Relaxed structures: Al6PAs5

In Al6PAs5, one Al atom in 12 (next to 3 As and 1 P) was replaced by Si, Zn or Ga. All runs used one cell of 24 atoms, in which the atoms and the lattice relaxed.

Al6PAs5 (C222), relaxed in r2SCAN+D4:
{"group": "C222", "cell": {"a": 5.629, "b": 16.859, "c": 5.629}, "sites": [["Al", "4k", 0.25, 0.25, 0.7475], ["Al", "8l", 0.2455, 0.4185, 0.2447], ["As", "2d", 0, 0, 0.5], ["As", "4g", 0, 0.1662, 0], ["As", "4h", 0, 0.3348, 0.5], ["P", "2b", 0, 0.5, 0]]}

Si substituting for Al (next to 3 As and 1 P) in Al6PAs5 (C222), 1 in 12, relaxed in r2SCAN:
24
Lattice="5.6562 0.0041 -5.6505 -5.6776 -0.0036 -5.6718 -2.8276 8.3518 -0.0057" pbc="T T T"
Al -1.465 1.352 -9.885
Al -1.401 6.974 -9.869
P -2.846 0.01 -8.49
As 0.002 2.75 -8.499
As -2.847 5.563 -8.495
P 0.007 8.301 -8.479
Al 1.443 1.342 -7.101
Al -4.246 1.372 -7.123
Al -1.42 4.165 -7.079
Al -4.285 6.99 -7.119
Si 1.377 7.01 -7.114
As 2.825 2.758 -5.662
As -5.673 5.589 -5.674
As 0.001 5.625 -5.681
As 2.826 8.319 -5.668
As -2.84 8.35 -5.669
As -2.842 2.759 -5.646
Al -4.269 4.184 -4.259
Al 1.418 4.187 -4.264
Al -1.446 1.347 -4.206
Al -1.389 7.029 -4.21
As -0.021 2.797 -2.84
As -2.852 5.618 -2.825
Al -1.426 4.194 -1.395

Si substituting for Al (next to 3 As and 1 P) in Al6PAs5 (C222), 1 in 12, relaxed in PBEsol:
24
Lattice="5.6345 0.0039 -5.6426 -5.6643 -0.0057 -5.6723 -2.8173 8.3506 -0.006" pbc="T T T"
Al -1.47 1.347 -9.879
Al -1.402 6.972 -9.859
P -2.846 0.008 -8.485
As 0 2.74 -8.497
As -2.843 5.558 -8.489
P 0.012 8.294 -8.465
Al 1.437 1.337 -7.095
Al -4.239 1.378 -7.125
Al -1.417 4.156 -7.075
Al -4.277 6.99 -7.118
Si 1.371 7.01 -7.102
As 2.811 2.752 -5.655
As -5.66 5.589 -5.674
As 0 5.625 -5.683
As -2.837 8.346 -5.667
As -2.837 2.754 -5.641
Al -4.261 4.183 -4.261
Al 1.414 4.189 -4.265
Al -1.443 1.346 -4.201
Al -1.387 7.033 -4.207
As -0.026 2.805 -2.841
As -2.851 5.614 -2.821
Al -1.426 4.195 -1.387
As -2.822 8.314 -0.024

Si substituting for Al (next to 3 As and 1 P) in Al6PAs5 (C222), 1 in 12, relaxed in r2SCAN+D4:
24
Lattice="5.6358 0.0046 -5.6332 -5.6558 -0.0038 -5.6531 -2.8165 8.3212 -0.0055" pbc="T T T"
Al -1.459 1.347 -9.854
Al -1.395 6.948 -9.837
P -2.835 0.01 -8.463
As 0.004 2.738 -8.474
As -2.835 5.543 -8.467
P 0.012 8.27 -8.45
Al 1.439 1.337 -7.078
Al -4.23 1.368 -7.101
Al -1.413 4.147 -7.056
Al -4.267 6.965 -7.096
Si 1.373 6.983 -7.092
As -5.651 5.569 -5.655
As 0.002 5.606 -5.665
As -2.829 8.32 -5.651
As 2.815 8.289 -5.653
As -2.831 2.747 -5.627
As 2.815 2.749 -5.644
Al 1.414 4.173 -4.251
Al -1.439 1.342 -4.192
Al -4.252 4.169 -4.245
Al -1.383 7.004 -4.197
As -0.022 2.789 -2.831
As -2.842 5.598 -2.816
Al -1.421 4.179 -1.389

Si substituting for Al (next to 3 As and 1 P) in Al6PAs5 (C222), 1 in 12, relaxed in HSE06:
24
Lattice="5.648 0.0021 -5.6361 -5.6666 -0.0058 -5.6546 -2.8226 8.3815 -0.0018" pbc="T T T"
Al -1.468 1.349 -9.86
Al -1.392 6.993 -9.839
P -2.844 0.006 -8.465
As 0.002 2.748 -8.478
As -2.837 5.581 -8.466
P 0.023 8.322 -8.439
Al 1.445 1.341 -7.078
Al -4.232 1.38 -7.104
Al -1.417 4.167 -7.057
Al -4.278 7.015 -7.095
Si 1.378 7.029 -7.083
As -0.015 -0.002 -5.65
As -5.663 5.607 -5.656
As 0.006 5.646 -5.675
As -2.837 2.765 -5.617
As 2.82 2.766 -5.647
Al 1.424 4.205 -4.257
Al -1.437 1.349 -4.19
Al -4.267 4.197 -4.245
Al -1.386 7.058 -4.201
As -0.017 2.814 -2.835
As -2.856 5.639 -2.809
Al -1.425 4.208 -1.385
As -2.832 8.345 -0.024

Zn substituting for Al (next to 3 As and 1 P) in Al6PAs5 (C222), 1 in 12, relaxed in r2SCAN:
24
Lattice="5.5875 -0.0063 -5.6036 -5.6343 0.0109 -5.6503 -2.8182 8.5357 -0.0152" pbc="T T T"
Al -1.455 1.389 -9.829
Al -1.429 7.174 -9.827
As -2.846 5.709 -8.456
P -5.652 8.536 -8.461
As -0.044 2.847 -8.437
Al -4.222 1.379 -7.07
Al 1.401 1.393 -7.073
Al -4.272 7.148 -7.08
Zn 1.318 7.189 -7.093
Al -1.438 4.291 -7.03
As -2.832 2.823 -5.653
As 2.78 2.809 -5.61
As -5.645 5.72 -5.644
As -0.022 5.693 -5.622
As -2.841 8.537 -5.639
As 2.762 8.513 -5.616
Al -4.224 4.277 -4.257
Al -1.465 1.396 -4.196
Al 1.377 4.266 -4.223
Al -1.403 7.158 -4.197
P -2.826 0.019 -2.831
As -0.01 2.813 -2.806
As -2.825 5.675 -2.819
Al -1.41 4.267 -1.403

Zn substituting for Al (next to 3 As and 1 P) in Al6PAs5 (C222), 1 in 12, relaxed in PBEsol:
24
Lattice="5.5811 -0.011 -5.6065 -5.6211 0.0186 -5.6466 -2.8227 8.5171 -0.0157" pbc="T T T"
Al -1.449 1.387 -9.827
Al -1.427 7.162 -9.827
As -2.841 5.698 -8.453
P -5.648 8.521 -8.46
P 2.768 0.005 -8.427
As -0.04 2.845 -8.436
Al -4.213 1.378 -7.071
Al 1.401 1.387 -7.078
Al -4.27 7.139 -7.082
Zn 1.309 7.169 -7.102
Al -1.431 4.288 -7.025
As -2.826 2.819 -5.65
As 2.776 2.798 -5.611
As -5.638 5.715 -5.64
As -0.01 5.699 -5.629
As -2.84 8.518 -5.637
As 2.743 8.481 -5.623
Al -4.214 4.275 -4.256
Al -1.464 1.39 -4.195
Al 1.369 4.255 -4.231
Al -1.406 7.131 -4.196
As -0.013 2.807 -2.806
As -2.835 5.677 -2.805
Al -1.415 4.26 -1.407

Zn substituting for Al (next to 3 As and 1 P) in Al6PAs5 (C222), 1 in 12, relaxed in r2SCAN+D4:
24
Lattice="5.5643 -0.0022 -5.5705 -5.6244 0.0073 -5.6304 -2.804 8.5152 -0.0188" pbc="T T T"
Al -1.46 1.388 -9.786
Al -1.432 7.158 -9.782
As -0.053 2.842 -8.398
As -2.844 5.692 -8.421
P -5.639 8.516 -8.429
Al -4.264 7.13 -7.054
Zn 1.312 7.181 -7.051
Al -4.217 1.375 -7.036
Al 1.389 1.393 -7.041
Al -1.442 4.281 -6.995
As -2.828 2.814 -5.627
As 2.767 2.803 -5.583
As -5.631 5.704 -5.627
As -0.024 5.678 -5.597
As -2.835 8.517 -5.62
As 2.752 8.493 -5.589
Al -1.465 1.391 -4.175
Al -4.216 4.267 -4.242
Al 1.372 4.256 -4.2
Al -1.398 7.151 -4.179
P -2.821 0.011 -2.821
As -0.011 2.804 -2.794
As -2.815 5.661 -2.81
Al -1.402 4.257 -1.398

Zn substituting for Al (next to 3 As and 1 P) in Al6PAs5 (C222), 1 in 12, relaxed in HSE06:
24
Lattice="5.5899 -0.0058 -5.5988 -5.6533 0.0276 -5.662 -2.8358 8.5465 -0.0323" pbc="T T T"
As -2.899 8.55 -11.278
Al -1.479 1.411 -9.842
Al -1.456 7.202 -9.845
As -2.869 5.73 -8.472
P -5.683 8.565 -8.486
As -0.06 2.865 -8.445
Al -4.244 1.393 -7.082
Al 1.388 1.409 -7.086
Al -4.303 7.173 -7.107
Zn 1.295 7.219 -7.109
Al -1.467 4.305 -7.046
As -2.849 2.834 -5.659
As -5.669 5.745 -5.663
As -0.03 0.014 -5.63
As 2.776 2.814 -5.614
As -0.041 5.69 -5.623
Al -4.251 4.295 -4.28
Al -1.481 1.405 -4.203
Al 1.369 4.266 -4.226
Al -1.424 7.185 -4.215
P -2.84 0.032 -2.84
As -0.013 2.811 -2.809
As -2.83 5.675 -2.834
Al -1.414 4.27 -1.413

Ga substituting for Al (next to 3 As and 1 P) in Al6PAs5 (C222), 1 in 12, relaxed in r2SCAN:
24
Lattice="5.646 0.0001 -5.6458 -5.6462 0 -5.646 -2.823 8.4554 -0.0001" pbc="T T T"
Al -1.439 1.378 -9.851
Al -1.385 7.076 -9.849
As 0.001 2.808 -8.47
As -2.823 5.645 -8.469
Al -4.21 1.38 -7.09
Al 1.439 1.376 -7.087
Al -4.26 7.078 -7.088
Ga 1.387 7.076 -7.086
Al -1.411 4.226 -7.045
As -5.645 0.003 -5.645
As -0.001 0.001 -5.646
As -2.824 2.795 -5.644
As 2.823 2.795 -5.646
As -5.646 5.661 -5.646
As -0.003 5.659 -5.644
Al -1.437 1.376 -4.203
Al -4.237 4.228 -4.248
Al 1.413 4.229 -4.249
Al -1.386 7.082 -4.205
P -2.822 -0.001 -2.822
P 2.823 0.001 -2.823
As -0.002 2.813 -2.824
As -2.821 5.644 -2.826
Al -1.412 4.229 -1.396

Ga substituting for Al (next to 3 As and 1 P) in Al6PAs5 (C222), 1 in 12, relaxed in PBEsol:
24
Lattice="5.6429 0.0002 -5.6426 -5.6431 -0.0001 -5.6427 -2.8213 8.444 -0.0001" pbc="T T T"
Al -1.439 1.374 -9.844
Al -1.383 7.069 -9.841
As 0.001 2.804 -8.466
As -2.821 5.636 -8.464
Al -4.207 1.377 -7.087
Al 1.44 1.372 -7.085
Al -4.259 7.07 -7.086
Ga 1.386 7.067 -7.084
Al -1.41 4.22 -7.039
As -0.001 0.001 -5.643
As -2.822 2.788 -5.64
As 2.821 2.789 -5.643
As -5.643 5.656 -5.643
As -0.001 5.655 -5.643
Al -1.437 1.372 -4.198
Al -4.234 4.223 -4.247
Al 1.412 4.223 -4.249
Al -1.385 7.073 -4.201
P 2.821 0.001 -2.821
As -0.002 2.81 -2.823
As -2.821 5.637 -2.823
P -5.64 8.441 -2.819
Al -1.412 4.223 -1.393
As 0 0.002 -0.001

Ga substituting for Al (next to 3 As and 1 P) in Al6PAs5 (C222), 1 in 12, relaxed in r2SCAN+D4:
24
Lattice="5.6276 0.0001 -5.6274 -5.6278 0 -5.6275 -2.8138 8.4275 -0.0001" pbc="T T T"
Al -1.435 1.373 -9.819
Al -1.381 7.053 -9.817
As 0.001 2.798 -8.442
As -2.814 5.626 -8.441
Al -4.197 1.375 -7.067
Al 1.434 1.371 -7.064
Al -4.246 7.054 -7.065
Ga 1.383 7.053 -7.063
Al -1.406 4.212 -7.022
As -5.626 0.003 -5.627
As -0.001 0.001 -5.628
As -2.814 2.785 -5.626
As 2.813 2.785 -5.628
As -5.628 5.643 -5.628
As -0.003 5.641 -5.626
Al -1.432 1.372 -4.189
Al -4.223 4.214 -4.234
Al 1.409 4.215 -4.236
Al -1.382 7.059 -4.191
P 2.814 0.001 -2.813
As -0.002 2.804 -2.815
As -2.812 5.625 -2.816
P -5.627 8.427 -2.813
Al -1.408 4.215 -1.391

Ga substituting for Al (next to 3 As and 1 P) in Al6PAs5 (C222), 1 in 12, relaxed in HSE06:
24
Lattice="5.6477 0 -5.6476 -5.6479 0.0002 -5.6479 -2.824 8.4691 -0.0002" pbc="T T T"
Al -1.44 1.38 -9.853
Al -1.385 7.09 -9.851
As 0 2.814 -8.472
As -2.824 5.655 -8.472
Al -4.21 1.38 -7.093
Al 1.439 1.378 -7.091
Al -4.263 7.09 -7.091
Ga 1.387 7.088 -7.089
Al -1.412 4.234 -7.047
As -5.645 0.004 -5.645
As -0.001 0.001 -5.648
As -2.824 2.798 -5.647
As 2.823 2.798 -5.648
As -5.648 5.671 -5.648
As -0.004 5.668 -5.645
Al -4.238 4.235 -4.251
Al 1.413 4.234 -4.251
Al -1.439 1.378 -4.204
Al -1.386 7.094 -4.205
P -2.825 0.001 -2.825
P 2.824 0.001 -2.824
As -0.001 2.815 -2.825
As -2.821 5.652 -2.828
Al -1.412 4.235 -1.396
